Relaxed structures: Ti5Nb3N8

In Ti5Nb3N8, one Nb atom in 6 (site 1 of 2) was replaced by V or Mo. All runs used one cell of 32 atoms, in which the atoms and the lattice relaxed.

Ti5Nb3N8 (P-1), relaxed in r2SCAN:
{"group": "P-1", "cell": {"a": 3.037, "b": 5.27, "c": 10.128, "alpha": 94.76, "beta": 98.54, "gamma": 90.01}, "sites": [["N", "2i", 0.0625, 0.6879, 0.1252], ["N", "2i", 0.1884, 0.0565, 0.3769], ["N", "2i", 0.3091, 0.4289, 0.6182], ["N", "2i", 0.4365, 0.8121, 0.8733], ["Nb", "1a", 0, 0, 0], ["Nb", "2i", 0.1272, 0.3804, 0.2535], ["Ti", "1e", 0.5, 0.5, 0], ["Ti", "2i", 0.2503, 0.7528, 0.5007], ["Ti", "2i", 0.3745, 0.1285, 0.7481]]}

Ti5Nb3N8 (P-1), relaxed in PBEsol:
{"group": "P-1", "cell": {"a": 3.017, "b": 5.234, "c": 10.059, "alpha": 94.78, "beta": 98.54, "gamma": 90.02}, "sites": [["N", "2i", 0.0627, 0.6876, 0.1255], ["N", "2i", 0.1885, 0.0563, 0.377], ["N", "2i", 0.3092, 0.4289, 0.6185], ["N", "2i", 0.4366, 0.8118, 0.8734], ["Nb", "1a", 0, 0, 0], ["Nb", "2i", 0.1271, 0.3793, 0.2537], ["Ti", "1e", 0.5, 0.5, 0], ["Ti", "2i", 0.2504, 0.7531, 0.5008], ["Ti", "2i", 0.3743, 0.1274, 0.7481]]}

Ti5Nb3N8 (P-1), relaxed in HSE06:
{"group": "P-1", "cell": {"a": 3.017, "b": 5.234, "c": 10.067, "alpha": 94.75, "beta": 98.51, "gamma": 90.01}, "sites": [["N", "2i", 0.0617, 0.6885, 0.1245], ["N", "2i", 0.1884, 0.0561, 0.3769], ["N", "2i", 0.3085, 0.4283, 0.6173], ["N", "2i", 0.436, 0.8126, 0.8728], ["Nb", "1a", 0, 0, 0], ["Nb", "2i", 0.1277, 0.3826, 0.2534], ["Ti", "1e", 0.5, 0.5, 0], ["Ti", "2i", 0.2499, 0.7507, 0.5007], ["Ti", "2i", 0.3754, 0.1319, 0.7486]]}

V substituting for Nb (site 1 of 2) in Ti5Nb3N8 (P-1), 1 in 6, spin-polarized, relaxed in r2SCAN:
32
Lattice="-0.4587 3.0303 5.2388 0.4565 3.0249 -5.2359 -9.9675 -1.5101 -0.0122" pbc="T T T"
N -0.914 3.026 -3.612
Nb -7.184 1.506 -3.272
N -3.539 1.507 -2.998
Ti 0.228 1.512 -2.618
N -5.979 3.022 -2.252
Nb -2.375 3.022 -1.977
N -8.579 1.515 -1.643
Ti -4.874 1.519 -1.298
Ti -4.872 4.541 -1.312
N -1.144 1.493 -0.964
N -1.149 4.562 -0.968
Ti -7.42 -0.011 -0.678
Ti -7.422 3.044 -0.681
N -3.729 0.001 -0.3
N -3.726 3.031 -0.292
V 0 0 0
Nb -0.001 3.028 0.001
N -6.244 1.515 0.283
N -6.24 4.544 0.291
Ti -2.548 1.501 0.671
Ti -2.549 4.556 0.668
N -8.82 -0.017 0.959
N -8.826 3.052 0.954
Ti -5.098 0.004 1.303
Ti -5.096 3.026 1.289
N -1.391 3.03 1.633
Nb -7.595 1.523 1.968
N -3.991 1.523 2.243
Ti -0.229 1.515 2.619
N -6.431 3.038 2.988
Nb -2.786 3.039 3.263
N -9.055 1.519 3.603

V substituting for Nb (site 1 of 2) in Ti5Nb3N8 (P-1), 1 in 6, spin-polarized, relaxed in PBEsol:
32
Lattice="-0.4537 3.003 5.1949 0.4485 3.0023 -5.1949 -9.895 -1.4926 -0.0174" pbc="T T T"
N -0.894 2.999 -3.601
Nb -7.132 1.545 -3.263
N -3.491 1.501 -2.96
Ti 0.224 1.501 -2.597
N -5.925 3.001 -2.226
Nb -2.341 3.041 -1.974
N -8.514 1.505 -1.639
Ti -4.841 1.507 -1.288
Ti -4.83 4.506 -1.3
N -1.146 1.474 -0.966
N -1.114 4.537 -0.947
Ti -7.371 -0.015 -0.655
Ti -7.378 3.032 -0.682
N -3.71 0.008 -0.299
N -3.691 3.002 -0.298
V 0 0 0
Nb -0.003 3.003 0
N -6.209 1.511 0.28
N -6.191 4.505 0.281
Ti -2.529 4.528 0.637
Ti -2.523 1.48 0.664
N -8.786 -0.024 0.93
N -8.754 3.038 0.948
Ti -5.07 0.007 1.282
Ti -5.059 3.006 1.27
N -1.387 3.008 1.621
Nb -7.559 1.472 1.957
N -3.975 1.511 2.209
Ti -0.227 1.502 2.597
N -6.41 3.011 2.943
Nb -2.768 2.968 3.246
N -9.006 1.514 3.583

Mo substituting for Nb (site 1 of 2) in Ti5Nb3N8 (P-1), 1 in 6, relaxed in r2SCAN:
32
Lattice="-0.4548 3.0272 5.2502 0.4471 3.0342 -5.2549 -9.9924 -1.5028 -0.0252" pbc="T T T"
N -0.949 3.027 -3.585
Nb -7.213 1.608 -3.302
N -3.517 1.506 -2.993
Ti 0.224 1.517 -2.627
N -5.967 3.009 -2.228
Nb -2.453 3.105 -2.015
N -8.599 1.518 -1.661
Ti -4.905 1.519 -1.3
Ti -4.878 4.543 -1.335
N -1.21 1.538 -1.017
N -1.145 4.512 -0.991
Ti -7.456 -0.03 -0.655
Ti -7.469 3.065 -0.711
N -3.749 0.014 -0.312
N -3.728 3.03 -0.297
Mo 0 0 0
Nb -0.004 3.031 -0.002
N -6.272 1.529 0.267
N -6.251 4.544 0.282
Ti -2.545 4.589 0.625
Ti -2.531 1.494 0.681
N -8.855 0.047 0.961
N -8.79 3.021 0.987
Ti -5.122 0.015 1.305
Ti -5.095 3.04 1.27
N -1.401 3.041 1.631
Nb -7.547 1.454 1.985
N -4.033 1.55 2.198
Ti -0.227 1.514 2.625
N -6.483 3.053 2.963
Nb -2.787 2.951 3.272
N -9.051 1.532 3.555

Mo substituting for Nb (site 1 of 2) in Ti5Nb3N8 (P-1), 1 in 6, relaxed in PBEsol:
32
Lattice="-0.4529 3.0116 5.2095 0.4491 3.0122 -5.2102 -9.9248 -1.4997 -0.0201" pbc="T T T"
N -0.932 3.009 -3.566
Nb -7.148 1.539 -3.26
N -3.511 1.495 -2.979
Ti 0.225 1.506 -2.605
N -5.942 2.999 -2.229
Nb -2.406 3.039 -1.996
N -8.542 1.508 -1.644
Ti -4.861 1.509 -1.292
Ti -4.852 4.519 -1.312
N -1.182 1.52 -0.994
N -1.159 4.502 -0.985
Ti -7.397 -0.017 -0.666
Ti -7.401 3.036 -0.689
N -3.717 0.005 -0.303
N -3.705 3.012 -0.296
Mo 0 0 0
Nb -0.002 3.012 0
N -6.224 1.512 0.275
N -6.211 4.519 0.282
Ti -2.532 4.541 0.645
Ti -2.527 1.488 0.669
N -8.77 0.022 0.965
N -8.746 3.004 0.974
Ti -5.076 0.005 1.291
Ti -5.067 3.016 1.271
N -1.386 3.016 1.623
Nb -7.522 1.485 1.975
N -3.987 1.525 2.209
Ti -0.226 1.506 2.605
N -6.418 3.029 2.958
Nb -2.781 2.985 3.239
N -8.996 1.515 3.545

Mo substituting for Nb (site 1 of 2) in Ti5Nb3N8 (P-1), 1 in 6, relaxed in HSE06:
32
Lattice="-0.4525 3.0073 5.2242 0.4408 3.0152 -5.2298 -9.9177 -1.4863 -0.0267" pbc="T T T"
N -0.952 3.01 -3.556
Nb -7.165 1.62 -3.288
N -3.492 1.494 -2.985
Ti 0.22 1.508 -2.615
N -5.923 2.981 -2.201
Nb -2.464 3.092 -2.005
N -8.536 1.506 -1.654
Ti -4.876 1.509 -1.292
Ti -4.844 4.506 -1.346
N -1.209 1.534 -1.022
N -1.136 4.467 -0.996
Ti -7.44 3.045 -0.717
Ti -7.424 -0.041 -0.642
N -3.723 0.02 -0.31
N -3.701 3.014 -0.286
Mo 0 0 0
Nb -0.006 3.011 -0.003
N -6.229 1.522 0.254
N -6.206 4.517 0.278
Ti -2.505 4.577 0.61
Ti -2.489 1.491 0.684
N -8.794 0.069 0.964
N -8.72 3.003 0.99
Ti -5.086 0.03 1.314
Ti -5.053 3.027 1.26
N -1.394 3.03 1.622
Nb -7.465 1.444 1.972
N -4.006 1.555 2.169
Ti -0.226 1.504 2.612
N -6.438 3.042 2.953
Nb -2.765 2.916 3.256
N -8.977 1.526 3.524
